Relaxed structures: Ga4Al4As7Sb

One point defect at a time was put into Ga4Al4As7Sb: Al vacancy (site 1 of 4); Al vacancy (site 4 of 4); As vacancy (site 1 of 7). The perfect cell has 32 atoms. Its lattice was held, and the atoms relaxed.

Ga4Al4As7Sb (started in Cm), relaxed in GAM (VASP):
32
Lattice="-0.6273 4.1486 7.1465 0.6273 4.1486 -7.1465 -13.573 -2.0743 -0.0076" pbc="T T T"
As -3.891 4.151 -5.104
Al -9.797 2.073 -4.466
As -7.303 2.072 -4.267
Ga -13.218 0.003 -3.488
Ga -13.218 4.151 -3.488
As -10.688 4.148 -3.328
Al -3.162 4.149 -2.679
As -0.64 4.151 -2.457
Ga -6.629 2.07 -1.813
As -4.111 2.075 -1.604
As -4.111 6.223 -1.604
Al -10.036 -0.001 -0.897
Al -10.036 4.147 -0.897
As -7.551 -0.004 -0.663
As -7.551 4.145 -0.663
Ga -13.459 2.076 -0.093
As -10.953 2.074 0.204
As -10.953 6.222 0.204
Ga -3.624 2.078 0.882
Ga -3.624 6.227 0.882
Sb -0.954 2.076 1.113
Sb -0.954 6.224 1.113
Al -7.002 -0.002 1.795
Al -7.002 4.147 1.795
As -4.518 4.151 2.043
Al -10.425 2.073 2.68
As -7.93 2.072 2.88
As -11.316 4.148 3.818
Al -3.79 4.149 4.468
As -1.267 4.151 4.689
Ga -7.256 2.07 5.334
Ga -14.086 2.076 7.053

A neutral Al vacancy (site 1 of 4) in Ga4Al4As7Sb (Cm), 32-atom cell, relaxed in r2SCAN (our DFT code):
31
Lattice="-0.6179 4.0573 6.9966 0.6179 4.0573 -6.9966 -13.2693 -2.0286 0.0014" pbc="T T T"
As -3.968 4.057 -5.008
Al -9.524 2.035 -4.363
As -7.075 2.065 -4.19
Ga -12.89 0.008 -3.389
Ga -12.894 4.057 -3.395
As -10.444 4.059 -3.259
Al -3.139 4.058 -2.666
As -0.634 4.062 -2.413
Ga -6.494 1.999 -1.791
As -4.033 2.033 -1.547
As -4.037 6.081 -1.547
Al -9.762 0.003 -0.867
Al -9.791 4.053 -0.876
As -7.345 4.051 -0.667
As -7.327 -0.004 -0.577
Ga -13.156 2.032 -0.096
As -10.72 2.026 0.212
As -10.7 6.087 0.211
Ga -3.616 1.97 0.886
Ga -3.62 6.143 0.885
Sb -0.972 2.019 1.101
Sb -0.974 6.101 1.104
Al -6.828 4.053 1.763
As -4.376 4.056 1.987
Al -10.145 2.029 2.632
As -7.696 1.983 2.806
As -11.062 4.062 3.743
Al -3.733 4.057 4.387
As -1.235 4.059 4.59
Ga -7.117 2.049 5.205
Ga -13.745 2.03 6.9

A neutral Al vacancy (site 1 of 4) in Ga4Al4As7Sb (Cm), 32-atom cell, relaxed in PBEsol (our DFT code):
31
Lattice="-0.6097 4.0534 6.9806 0.6097 4.0534 -6.9806 -13.2541 -2.0267 -0.0129" pbc="T T T"
As -4.108 4.053 -5.007
Al -9.482 2.041 -4.364
As -7.023 2.15 -4.227
Ga -12.851 0.012 -3.397
Ga -12.875 4.054 -3.398
As -10.429 4.055 -3.267
Al -3.154 4.055 -2.692
As -0.644 4.056 -2.421
Ga -6.497 1.988 -1.807
As -4.035 2.036 -1.542
As -4.039 6.073 -1.543
Al -9.724 0.004 -0.871
Al -9.771 4.044 -0.883
As -7.323 4.043 -0.665
As -7.287 -0.007 -0.527
Ga -13.152 2.028 -0.108
As -10.714 2.018 0.201
As -10.678 6.082 0.2
Ga -3.642 1.947 0.898
Ga -3.641 6.159 0.895
Sb -0.995 2.011 1.098
Sb -0.993 6.099 1.101
Al -6.843 4.05 1.78
As -4.378 4.054 1.979
Al -10.098 2.021 2.613
As -7.64 1.898 2.755
As -11.01 4.06 3.719
Al -3.729 4.055 4.375
As -1.224 4.062 4.573
Ga -7.112 2.051 5.175
Ga -13.712 2.029 6.876

A neutral Al vacancy (site 1 of 4) in Ga4Al4As7Sb (Cm), 32-atom cell, relaxed in GAM (VASP):
31
Lattice="-0.6273 4.1486 7.1465 0.6273 4.1486 -7.1465 -13.573 -2.0743 -0.0076" pbc="T T T"
As -4.018 4.152 -5.09
Al -9.761 2.071 -4.477
As -7.279 2.048 -4.279
Ga -13.195 0.004 -3.474
Ga -13.181 4.147 -3.48
As -10.659 4.147 -3.337
Al -3.202 4.153 -2.709
As -0.651 4.154 -2.46
Ga -6.641 2.041 -1.824
As -4.114 2.076 -1.591
As -4.127 6.222 -1.591
Al -9.993 0.001 -0.899
Al -10.008 4.147 -0.903
As -7.527 4.145 -0.684
As -7.533 -0.001 -0.589
Ga -13.448 2.083 -0.11
As -10.945 2.074 0.2
As -10.941 6.222 0.198
Ga -3.674 2.025 0.909
Ga -3.688 6.274 0.907
Sb -0.971 2.072 1.127
Sb -0.982 6.235 1.13
Al -6.985 4.144 1.774
As -4.5 4.148 2.037
Al -10.388 2.076 2.67
As -7.904 2.085 2.863
As -11.31 4.149 3.815
Al -3.819 4.146 4.475
As -1.275 4.145 4.686
Ga -7.283 2.105 5.321
Ga -14.069 2.076 7.036

A neutral Al vacancy (site 4 of 4) in Ga4Al4As7Sb (Cm), 32-atom cell, spin-polarized, relaxed in r2SCAN (our DFT code):
31
Lattice="-0.6179 4.0573 6.9966 0.6179 4.0573 -6.9966 -13.2693 -2.0286 0.0014" pbc="T T T"
As -3.78 4.058 -5.001
Al -9.63 2.055 -4.374
As -7.158 2.032 -4.163
Ga -12.9 0 -3.396
Ga -12.824 4.058 -3.36
As -10.422 4.059 -3.146
Al -3.101 4.058 -2.609
As -0.617 4.059 -2.402
Ga -6.536 2.03 -1.774
As -4.062 6.08 -1.555
As -4.053 2.033 -1.548
Al -9.857 0 -0.861
As -7.396 -0.001 -0.66
As -7.399 4.056 -0.663
Ga -13.037 2.043 -0.106
As -10.657 2.095 0.171
As -10.662 6.02 0.17
Ga -3.528 2.027 0.864
Ga -3.555 6.087 0.855
Sb -0.9 2.031 1.101
Sb -0.941 6.085 1.087
Al -6.853 0.001 1.756
Al -6.889 4.056 1.758
As -4.414 4.056 1.978
Al -10.246 2.003 2.623
As -7.779 2.025 2.833
As -11.077 4.057 3.738
Al -3.737 4.057 4.381
As -1.244 4.056 4.591
Ga -7.159 2.025 5.22
Ga -13.661 2.017 6.889

A neutral Al vacancy (site 4 of 4) in Ga4Al4As7Sb (Cm), 32-atom cell, spin-polarized, relaxed in PBEsol (our DFT code) (doubtful):
31
Lattice="-0.6097 4.0534 6.9806 0.6097 4.0534 -6.9806 -13.2541 -2.0267 -0.0129" pbc="T T T"
As -3.768 4.06 -4.995
Al -9.623 2.072 -4.391
As -7.147 2.022 -4.15
Ga -12.872 -0.003 -3.398
Ga -12.783 4.062 -3.366
As -10.373 4.057 -3.073
Al -3.097 4.055 -2.6
As -0.603 4.061 -2.4
Ga -6.57 2.071 -1.744
Ga -6.584 6.022 -1.744
As -4.069 2.039 -1.541
As -4.087 6.063 -1.548
Al -9.852 -0.004 -0.843
As -7.383 -0.005 -0.666
As -7.635 4.04 -0.682
Ga -12.972 2.064 -0.132
As -10.571 2.172 0.124
As -10.587 5.929 0.114
Ga -3.551 6.08 0.848
Ga -3.5 2.029 0.854
Sb -0.854 2.039 1.086
Sb -0.928 6.083 1.08
Al -6.903 4.049 1.695
Al -6.848 0 1.75
As -4.413 4.048 1.955
Al -10.229 1.988 2.598
As -7.759 2.027 2.833
As -11.043 4.055 3.722
Al -3.759 4.05 4.367
As -1.246 4.047 4.576
Ga -13.598 2.011 6.845

A neutral Al vacancy (site 4 of 4) in Ga4Al4As7Sb (Cm), 32-atom cell, spin-polarized, relaxed in GAM (VASP):
31
Lattice="-0.6273 4.1486 7.1465 0.6273 4.1486 -7.1465 -13.573 -2.0743 -0.0076" pbc="T T T"
As -3.894 4.152 -5.103
Al -9.799 2.084 -4.464
As -7.305 2.07 -4.262
Ga -13.181 -0.003 -3.483
Ga -13.143 4.149 -3.461
As -10.666 4.148 -3.317
Al -3.173 4.15 -2.673
As -0.632 4.146 -2.461
Ga -6.696 2.107 -1.794
Ga -6.697 6.186 -1.796
As -4.138 2.083 -1.599
As -4.14 6.216 -1.603
Al -10.035 -0.002 -0.896
As -7.554 -0.003 -0.664
As -7.671 4.146 -0.664
Ga -13.362 2.09 -0.112
As -10.92 2.062 0.208
As -10.92 6.233 0.207
Ga -3.624 2.078 0.878
Ga -3.635 6.229 0.873
Sb -0.938 2.077 1.113
Sb -0.951 6.225 1.112
Al -7.019 -0.002 1.795
Al -7.037 4.147 1.767
As -4.525 4.153 2.029
Al -10.425 2.061 2.682
As -7.932 2.075 2.883
As -11.294 4.146 3.815
Al -3.821 4.15 4.469
As -1.271 4.149 4.686
Ga -13.989 2.065 7.034

A neutral As vacancy (site 1 of 7) in Ga4Al4As7Sb (Cm), 32-atom cell, relaxed in r2SCAN (our DFT code):
31
Lattice="-0.6179 4.0573 6.9966 0.6179 4.0573 -6.9966 -13.2693 -2.0286 0.0014" pbc="T T T"
Al -9.496 2.07 -4.414
As -7.006 2.143 -4.302
Ga -12.861 -0.016 -3.429
Ga -12.923 4.072 -3.42
As -10.458 4.053 -3.283
As -0.536 4.046 -2.34
Al -2.947 4.05 -2.045
Ga -6.5 2.061 -1.895
As -4.06 1.975 -1.537
As -4.048 6.135 -1.538
Al -9.798 0.01 -0.884
Al -9.836 4.048 -0.893
As -7.314 0.005 -0.759
As -7.376 4.053 -0.691
Ga -13.255 2.017 0.038
As -10.766 2.022 0.216
As -10.733 6.094 0.188
Ga -3.927 1.754 1.002
Ga -3.895 6.343 1.003
Sb -1.174 1.957 1.14
Sb -1.14 6.15 1.136
Al -6.339 0.014 1.543
Al -6.813 4.062 1.752
As -4.385 4.055 1.949
Al -10.111 1.99 2.598
As -7.624 1.928 2.707
As -10.985 4.063 3.699
Al -3.692 4.062 4.315
As -1.208 4.069 4.611
Ga -7.117 1.997 5.114
Ga -13.797 2.036 6.945

A neutral As vacancy (site 1 of 7) in Ga4Al4As7Sb (Cm), 32-atom cell, relaxed in PBEsol (our DFT code):
31
Lattice="-0.6097 4.0534 6.9806 0.6097 4.0534 -6.9806 -13.2541 -2.0267 -0.0129" pbc="T T T"
Al -9.479 2.069 -4.415
As -6.99 2.152 -4.31
Ga -12.84 -0.019 -3.442
Ga -12.913 4.072 -3.435
As -10.453 4.049 -3.29
As -0.529 4.042 -2.343
Al -2.946 4.047 -2.032
Ga -6.495 2.059 -1.904
As -4.061 1.964 -1.528
As -4.047 6.141 -1.524
Al -9.78 0.013 -0.886
Al -9.821 4.041 -0.9
As -7.294 0.004 -0.765
As -7.361 4.048 -0.697
Ga -13.245 2.018 0.033
As -10.761 2.02 0.208
As -10.721 6.086 0.175
Ga -3.957 1.723 1.013
Ga -3.936 6.378 1.018
Sb -1.205 1.957 1.123
Sb -1.174 6.145 1.126
Al -6.289 0.008 1.531
Al -6.795 4.056 1.746
As -4.36 4.052 1.914
Al -10.083 1.984 2.582
As -7.596 1.909 2.682
As -10.958 4.058 3.678
Al -3.688 4.058 4.286
As -1.203 4.068 4.6
Ga -7.101 1.994 5.089
Ga -13.773 2.033 6.931

A neutral As vacancy (site 1 of 7) in Ga4Al4As7Sb (Cm), 32-atom cell, relaxed in GAM (VASP):
31
Lattice="-0.6273 4.1486 7.1465 0.6273 4.1486 -7.1465 -13.573 -2.0743 -0.0076" pbc="T T T"
Al -9.726 2.113 -4.517
As -7.194 2.16 -4.392
Ga -13.165 -0.02 -3.509
Ga -13.225 4.165 -3.507
As -10.681 4.145 -3.357
As -0.564 4.139 -2.383
Al -3.013 4.141 -2.12
Ga -6.626 2.119 -1.93
As -4.126 2.028 -1.586
As -4.113 6.265 -1.588
Al -10.014 0.01 -0.919
Al -10.044 4.141 -0.92
As -7.494 0.004 -0.795
As -7.548 4.145 -0.696
Ga -13.543 2.066 0.03
As -10.978 2.068 0.206
As -10.949 6.231 0.18
Ga -4.021 1.767 1.035
Ga -3.987 6.512 1.032
Sb -1.174 2.006 1.16
Sb -1.142 6.286 1.163
Al -6.652 0.012 1.576
Al -6.953 4.153 1.785
As -4.498 4.147 2
Al -10.347 2.038 2.641
As -7.819 2.002 2.765
As -11.229 4.153 3.774
Al -3.781 4.154 4.396
As -1.249 4.157 4.714
Ga -7.247 2.029 5.227
Ga -14.093 2.081 7.093
